Relaxed structures: CaTiF6

The outermost plane of F on both faces of a (001) film of CaTiF6 was replaced by H, Cl or Br. The film has 16 atoms in its cell. They relaxed, at the in-plane lattice that an earlier step gave it.

A (001) film of CaTiF6, about 8 Å thick, relaxed in PBEsol:
16
Lattice="5.8168 0 0 0 5.8168 0 0 0 20.8508" pbc="T T F"
F 0 0 6.399
Ti 0 0 8.162
F 1.338 1.338 8.261
F 4.479 1.338 8.261
F 1.338 4.479 8.261
F 4.479 4.479 8.261
Ca 2.908 2.908 8.597
F 0 0 10.108
F 2.908 2.908 10.743
Ca 0 0 12.254
F 1.571 1.571 12.59
F 4.246 1.571 12.59
F 1.571 4.246 12.59
F 4.246 4.246 12.59
Ti 2.908 2.908 12.689
F 2.908 2.908 14.452

A (001) film of CaTiF6, about 8 Å thick, relaxed in r2SCAN:
16
Lattice="5.8168 0 0 0 5.8168 0 0 0 20.8508" pbc="T T F"
F 0 0 6.393
Ti 0 0 8.158
F 1.337 1.337 8.257
F 4.48 1.337 8.257
F 1.337 4.48 8.257
F 4.48 4.48 8.257
Ca 2.908 2.908 8.586
F 0 0 10.103
F 2.908 2.908 10.748
Ca 0 0 12.265
F 1.572 1.572 12.594
F 4.245 1.572 12.594
F 1.572 4.245 12.594
F 4.245 4.245 12.594
Ti 2.908 2.908 12.693
F 2.908 2.908 14.458

A (001) film of CaTiF6, about 8 Å thick, with H for the outermost F, relaxed in PBEsol:
16
Lattice="5.8168 0 0 0 5.8168 0 0 0 21.0534" pbc="T T F"
H 0 0 6.603
Ti 0 0 8.308
F 1.329 1.329 8.287
F 4.488 1.329 8.287
F 1.329 4.488 8.287
F 4.488 4.488 8.287
Ca 2.908 2.908 8.604
F 0 0 10.321
F 2.908 2.908 10.732
Ca 0 0 12.449
Ti 2.908 2.908 12.745
F 1.579 1.579 12.767
F 4.237 1.579 12.767
F 1.579 4.237 12.767
F 4.237 4.237 12.767
H 2.908 2.908 14.451

A (001) film of CaTiF6, about 8 Å thick, with H for the outermost F, relaxed in r2SCAN:
16
Lattice="5.8168 0 0 0 5.8168 0 0 0 21.0534" pbc="T T F"
H 0 0 6.59
Ti 0 0 8.288
F 1.331 1.331 8.284
F 4.486 1.331 8.284
F 1.331 4.486 8.284
F 4.486 4.486 8.284
Ca 2.908 2.908 8.612
F 0 0 10.297
F 2.908 2.908 10.756
Ca 0 0 12.441
F 1.578 1.578 12.769
F 4.239 1.578 12.769
Ti 2.908 2.908 12.765
F 1.578 4.239 12.769
F 4.239 4.239 12.769
H 2.908 2.908 14.463

A (001) film of CaTiF6, about 8 Å thick, with Cl for the outermost F, relaxed in PBEsol:
16
Lattice="5.8168 0 0 0 5.8168 0 0 0 21.0534" pbc="T T F"
Cl 0 0 6.049
Ti 0 0 8.272
F 1.335 1.335 8.388
F 4.482 1.335 8.388
F 1.335 4.482 8.388
F 4.482 4.482 8.388
Ca 2.908 2.908 8.692
F 0 0 10.212
F 2.908 2.908 10.842
Ca 0 0 12.361
F 1.574 1.574 12.666
F 4.243 1.574 12.666
F 1.574 4.243 12.666
F 4.243 4.243 12.666
Ti 2.908 2.908 12.782
Cl 2.908 2.908 15.005

A (001) film of CaTiF6, about 8 Å thick, with Cl for the outermost F, relaxed in r2SCAN:
16
Lattice="5.8168 0 0 0 5.8168 0 0 0 21.0534" pbc="T T F"
Cl 0 0 6.036
Ti 0 0 8.27
F 1.334 1.334 8.39
F 4.483 1.334 8.39
F 1.334 4.483 8.39
F 4.483 4.483 8.39
Ca 2.908 2.908 8.68
F 0 0 10.208
F 2.908 2.908 10.845
Ca 0 0 12.374
F 1.575 1.575 12.663
F 4.242 1.575 12.663
F 1.575 4.242 12.663
F 4.242 4.242 12.663
Ti 2.908 2.908 12.783
Cl 2.908 2.908 15.017

A (001) film of CaTiF6, about 8 Å thick, with Br for the outermost F, relaxed in PBEsol:
16
Lattice="5.8168 0 0 0 5.8168 0 0 0 21.0534" pbc="T T F"
Br 0 0 5.89
Ti 0 0 8.273
F 1.335 1.335 8.388
F 4.482 1.335 8.388
F 1.335 4.482 8.388
F 4.482 4.482 8.388
Ca 2.908 2.908 8.691
F 0 0 10.212
F 2.908 2.908 10.841
Ca 0 0 12.362
F 1.574 1.574 12.665
F 4.243 1.574 12.665
F 1.574 4.243 12.665
F 4.243 4.243 12.665
Ti 2.908 2.908 12.78
Br 2.908 2.908 15.163

A (001) film of CaTiF6, about 8 Å thick, with Br for the outermost F, relaxed in r2SCAN:
16
Lattice="5.8168 0 0 0 5.8168 0 0 0 21.0534" pbc="T T F"
Br 0 0 5.878
Ti 0 0 8.274
F 1.333 1.333 8.393
F 4.483 1.333 8.393
F 1.333 4.483 8.393
F 4.483 4.483 8.393
Ca 2.908 2.908 8.676
F 0 0 10.211
F 2.908 2.908 10.842
Ca 0 0 12.377
F 1.575 1.575 12.661
F 4.242 1.575 12.661
F 1.575 4.242 12.661
F 4.242 4.242 12.661
Ti 2.908 2.908 12.78
Br 2.908 2.908 15.176
